Relaxed structures: Nb3Sn

In Nb3Sn, every Nb atom was replaced by Ti, Hf or W. Each began in the structure of Nb3Sn, and the atoms and the lattice relaxed within its symmetry.

Nb3Sn (Pm-3n), relaxed in rev-vdW-DF2 (VASP):
{"group": "Pm-3n", "cell": {"a": 5.306}, "sites": [["Nb", "6c", 0, 0.5, 0.25], ["Sn", "2a", 0, 0, 0]]}

Nb3Sn (Pm-3n), relaxed in SCAN+rVV10 (VASP):
{"group": "Pm-3n", "cell": {"a": 5.277}, "sites": [["Nb", "6c", 0, 0.5, 0.25], ["Sn", "2a", 0, 0, 0]]}

Ti3Sn (Pm-3n), relaxed in rev-vdW-DF2 (VASP):
{"group": "Pm-3n", "cell": {"a": 5.209}, "sites": [["Sn", "2a", 0, 0, 0], ["Ti", "6c", 0, 0.5, 0.25]]}

Ti3Sn (Pm-3n), relaxed in SCAN+rVV10 (VASP):
{"group": "Pm-3n", "cell": {"a": 5.203}, "sites": [["Sn", "2a", 0, 0, 0], ["Ti", "6c", 0, 0.5, 0.25]]}

Hf3Sn (Pm-3n), relaxed in rev-vdW-DF2 (VASP):
{"group": "Pm-3n", "cell": {"a": 5.551}, "sites": [["Hf", "6c", 0, 0.5, 0.25], ["Sn", "2a", 0, 0, 0]]}

Hf3Sn (Pm-3n), relaxed in SCAN+rVV10 (VASP):
{"group": "Pm-3n", "cell": {"a": 5.507}, "sites": [["Hf", "6c", 0, 0.5, 0.25], ["Sn", "2a", 0, 0, 0]]}

W3Sn (Pm-3n), relaxed in rev-vdW-DF2 (VASP):
{"group": "Pm-3n", "cell": {"a": 5.109}, "sites": [["Sn", "2a", 0, 0, 0], ["W", "6c", 0, 0.5, 0.25]]}

W3Sn (Pm-3n), relaxed in SCAN+rVV10 (VASP):
{"group": "Pm-3n", "cell": {"a": 5.08}, "sites": [["Sn", "2a", 0, 0, 0], ["W", "6c", 0, 0.5, 0.25]]}

Hf3Sn (Pm-3n), held on the lattice of Nb3Sn, relaxed in rev-vdW-DF2 (VASP):
{"group": "Pm-3n", "cell": {"a": 5.306}, "sites": [["Hf", "6c", 0, 0.5, 0.25], ["Sn", "2a", 0, 0, 0]]}

Hf3Sn (Pm-3n), held on the lattice of Nb3Sn, relaxed in SCAN+rVV10 (VASP):
{"group": "Pm-3n", "cell": {"a": 5.277}, "sites": [["Hf", "6c", 0, 0.5, 0.25], ["Sn", "2a", 0, 0, 0]]}
